Relaxed structures: Ta5Mn4Co

In Ta5Mn4Co, every Co atom was replaced by Ni, Rh or Ir. Each began in the structure of Ta5Mn4Co, and the atoms and the lattice relaxed within its symmetry.

Ta5Mn4Rh (P4/mmm), relaxed in HSE06:
{"group": "P4/mmm", "cell": {"a": 3.062, "c": 15.435}, "sites": [["Mn", "2h", 0.5, 0.5, 0.0987], ["Mn", "2h", 0.5, 0.5, 0.297], ["Rh", "1d", 0.5, 0.5, 0.5], ["Ta", "1a", 0, 0, 0], ["Ta", "2g", 0, 0, 0.1959], ["Ta", "2g", 0, 0, 0.3909]]}

Ta5Mn4Ir (P4/mmm), relaxed in HSE06:
{"group": "P4/mmm", "cell": {"a": 3.055, "c": 15.539}, "sites": [["Ir", "1d", 0.5, 0.5, 0.5], ["Mn", "2h", 0.5, 0.5, 0.098], ["Mn", "2h", 0.5, 0.5, 0.295], ["Ta", "1a", 0, 0, 0], ["Ta", "2g", 0, 0, 0.1948], ["Ta", "2g", 0, 0, 0.3881]]}
